Relaxed structures: In4S5Se

Biaxial strain was applied to In4S5Se in the (010) plane. Positive strain is tensile. Indices refer to the conventional cell of the ordered crystal (C2). On the hexagonal axes of the simpler crystal in which S and Se aren't told apart, (010) is of the type {11-20}. The atoms and the rest of the lattice relaxed, so that the only stress is the imposed one.

In4S5Se (C2), relaxed in PBE (GPAW):
{"group": "C2", "cell": {"a": 11.654, "b": 6.691, "c": 7.204, "beta": 123.54}, "sites": [["In", "4c", 0.1036, 0.7474, 0.3197], ["In", "4c", 0.1112, 0.2559, 0.8118], ["S", "2b", 0, 0.9509, 0.5], ["S", "4c", 0.1478, 0.5993, 0.0017], ["S", "4c", 0.1488, 0.3963, 0.4979], ["Se", "2a", 0, 0.0514, 0]]}

In4S5Se (C2), +0.8% biaxial strain in the (010) plane, relaxed in PBE (GPAW):
{"group": "C2", "cell": {"a": 11.748, "b": 6.637, "c": 7.261, "beta": 123.54}, "sites": [["In", "4c", 0.104, 0.7484, 0.3186], ["In", "4c", 0.1119, 0.2547, 0.8104], ["S", "2b", 0, 0.951, 0.5], ["S", "4c", 0.1476, 0.5992, 0.001], ["S", "4c", 0.1487, 0.3961, 0.4974], ["Se", "2a", 0, 0.0521, 0]]}

In4S5Se (C2), +1.6% biaxial strain in the (010) plane, relaxed in PBE (GPAW):
{"group": "C2", "cell": {"a": 11.841, "b": 6.585, "c": 7.319, "beta": 123.54}, "sites": [["In", "4c", 0.1044, 0.7494, 0.3177], ["In", "4c", 0.1126, 0.2537, 0.8092], ["S", "2b", 0, 0.9509, 0.5], ["S", "4c", 0.1475, 0.5989, 0.0005], ["S", "4c", 0.1486, 0.396, 0.497], ["Se", "2a", 0, 0.0529, 0]]}

In4S5Se (C2), +2.4% biaxial strain in the (010) plane, relaxed in PBE (GPAW):
{"group": "C2", "cell": {"a": 11.934, "b": 6.534, "c": 7.377, "beta": 123.54}, "sites": [["In", "4c", 0.1048, 0.7505, 0.3167], ["In", "4c", 0.1134, 0.2526, 0.8079], ["S", "2b", 0, 0.951, 0.5], ["S", "4c", 0.1474, 0.5986, 0.9998], ["S", "4c", 0.1487, 0.396, 0.4966], ["Se", "2a", 0, 0.0536, 0]]}

In4S5Se (C2), +2.4% biaxial strain in the (010) plane, other dimensions held, relaxed in PBE (GPAW):
{"group": "C2", "cell": {"a": 11.934, "b": 6.691, "c": 7.377, "beta": 123.54}, "sites": [["In", "4c", 0.1035, 0.7489, 0.3173], ["In", "4c", 0.1121, 0.2544, 0.8089], ["S", "2b", 0, 0.9519, 0.5], ["S", "4c", 0.1477, 0.5987, 0.0002], ["S", "4c", 0.1487, 0.3964, 0.4973], ["Se", "2a", 0, 0.0512, 0]]}
